Na4Ga3Ge (Pmm2)

Na4Ga3Ge was built from Sr4Ga3Ge (Pmm2) by replacing Sr by Na.

r2SCAN: meta-GGA DFT (VASP), gave the structure
PBEsol: plane-wave DFT (VASP), relaxed for itself
SevenNet-0: machine-learned potential, relaxed for itself

Computing times, on virtual CPUs of a shared Intel Xeon server
Method | k-points | One run
r2SCAN (VASP) | 8×8×3 | not given
r2SCAN (GPAW) | 8×8×3 | 2.7 min on 4 CPUs
PBEsol (VASP) | 8×8×3 | not given
SevenNet-0 | n/a | under 1 s on 1 CPU
One run is the wall time to compute the 8-atom cell from scratch, at fixed geometry with those k-points, plus any analysis of its bands, orbitals and charges, which differs between methods.

The density of states is a broadened average over interpolated bands, and can be 20% or more from the value at the Fermi level itself.

The crystal is orthorhombic (Pmm2). Its primitive cell in extended XYZ format, in Å:
8
Lattice="4.2775 0 0 0 4.8018 0 0 0 10.2561" pbc="T T T"
Ga 0 0 7.066
Ga 0 2.401 2.008
Ga 2.139 0 6.048
Ge 2.139 2.401 0.851
Na 0 0 10.195
Na 0 2.401 5.098
Na 2.139 0 2.9
Na 2.139 2.401 8.046

At 0 K, SevenNet-0 finds no imaginary vibration in a supercell of 64 atoms.

Method | Formation energy (eV/atom) | Volume per atom (Å³) | Bulk modulus (GPa) | Density of states at E_F (states/eV per atom)
r2SCAN | −0.081 | 26.33 | n/a | 0.34
PBEsol | −0.006 | 25.96 | n/a | 0.47
SevenNet-0 | −0.064 | 27.40 | 16 | n/a

It has no band gap in r2SCAN. mBEEF in the program VASP has no result, as its relaxation didn't settle in 14 steps.